Trigonal Ti9Cd3CN2 from first principles

Ti9Cd3CN2 was derived from Ti3ZnN (Pm-3m) by replacing 33.3% of the N by C in an ordered pattern, then replacing Zn by Cd.

How was it computed?
r2SCAN: meta-GGA DFT, gave the structure
HSE06: hybrid DFT, relaxed for itself
PBEsol: plane-wave DFT, relaxed for itself

Computing times, on virtual CPUs of a shared Intel Xeon server
Method | k-points | One run
r2SCAN | 6×6×5 | 3.5 min on 1 CPU
PBEsol | 6×6×5 | 1.9 min on 1 CPU
r2SCAN (second run) | 6×6×5 | 92 s on 1 CPU
HISS | 4×4×3 | 3.8 min on 2 CPUs
HSE06 | 6×6×5 | 3.3 min on 8 CPUs
One run is the wall time to compute the 15-atom cell from scratch, at fixed geometry with those k-points, plus any analysis of its bands, orbitals and charges, which differs between methods.

The formation energy's elemental references include diamond-cubic C. HSE06 tends to make a metal's bands too wide and its moments too large, so a GGA is often nearer to measurement. The density of states is a broadened average over interpolated bands, and can be 20% or more from the value at the Fermi level itself.

What does the calculation predict?
Property | Method and value
Formation energy (eV/atom) | r2SCAN gives −0.788, HSE06 gives −0.737, PBEsol gives −0.793
Volume per atom (Å³) | r2SCAN gives 14.66, HSE06 gives 14.48, PBEsol gives 14.33
Density of states within 0.4 eV of E_F (states/eV per atom) | r2SCAN gives 0.71, HSE06 gives 0.51, PBEsol gives 0.74

It has no band gap in r2SCAN, and the states at the Fermi level are mainly Ti d. It has none in HSE06 either.

What is known of its stability?
At 0 K, the machine-learned potential MACE-MPA-0 finds no imaginary vibration in a supercell of 60 atoms.

Where are the atoms?
data_Ti9Cd3CN2
_symmetry_space_group_name_H-M 'P-3m1'
_symmetry_Int_Tables_number 164
_cell_length_a 5.921
_cell_length_b 5.921
_cell_length_c 7.243
_cell_angle_alpha 90
_cell_angle_beta 90
_cell_angle_gamma 120
loop_
_atom_site_label
_atom_site_fract_x
_atom_site_fract_y
_atom_site_fract_z
C1 0 0 0.5
N1 0.3333 0.6667 0.1647
Ti1 0.1673 0.3347 0.3325
Ti2 0 0.5 0
Cd1 0.6667 0.3333 0.3337
Cd2 0 0 0